Computed properties of MgCd3Zn2S6 (P31m)

The starting structure is that of CdS (P6_3mc), with 1/3 of the Cd replaced by Zn and 1/6 of the Cd replaced by Mg in one ordered arrangement.

How was it computed?
The geometry is from HSE06 (420 eV cutoff) under symmetry constraints. Values from r2SCAN and the machine-learned potential MACE-MPA-0+D3(BJ) follow a separate relaxation.

Computing times, on virtual CPUs of a shared AMD EPYC server
Method | k-points | One run
HSE06 | 4×4×4 | 2.1 min on 4 CPUs
r2SCAN | 4×4×4 | 64 s on 1 CPU
r2SCAN+D4 | 4×4×4 | 31 s on 1 CPU
HSE12 | 3×3×2 | 90 s on 1 CPU
MACE-MPA-0+D3(BJ) | n/a | under 1 s on 1 CPU
One run is the wall time to compute the 12-atom cell from scratch, at fixed geometry with those k-points, plus any analysis of its bands, orbitals and charges, which differs between methods.

The formation energy's elemental references include the S8 molecule.

What does the calculation predict?
Property | HSE06 | r2SCAN | MACE-MPA-0+D3(BJ)
Band gap (eV) | 2.72 | 2.17 | n/a
Formation energy (eV/atom) | −0.960 | −1.001 | −0.862
Volume per atom (Å³) | 23.13 | 22.93 | 22.74
Bulk modulus (GPa) | n/a | n/a | 63
Harmonic-mean electron mass (m_e) | n/a | 0.197 | n/a
Harmonic-mean hole mass (m_e) | n/a | 0.53 | n/a

In HSE06 the gap is direct.

What is known of its stability?
At 0 K, PBEsol in a DFT program finds no imaginary vibration at the zone centre.

Where are the atoms?
The crystal is trigonal (P31m). Its primitive cell in POSCAR format:
MgCd3Zn2S6
1.0
6.9728 0 0
-3.4864 6.0386 0
0 0 6.5933
Mg S Zn Cd
1 6 2 3
Direct
0 0 0.4991
0.3333 0.6667 0.8557
0.3438 0 0.3901
0.6667 0.3333 0.8557
0.6562 0.6562 0.3901
0 0 0.8696
0 0.3438 0.3901
0.3333 0.6667 0.4991
0.6667 0.3333 0.4991
0.337 0 0.0045
0.663 0.663 0.0045
0 0.337 0.0045

Mg has 4 S at 2.44 to 2.50 Å; Zn has 4 S at 2.35 to 2.40 Å; Cd has 4 S at 2.51 to 2.54 Å.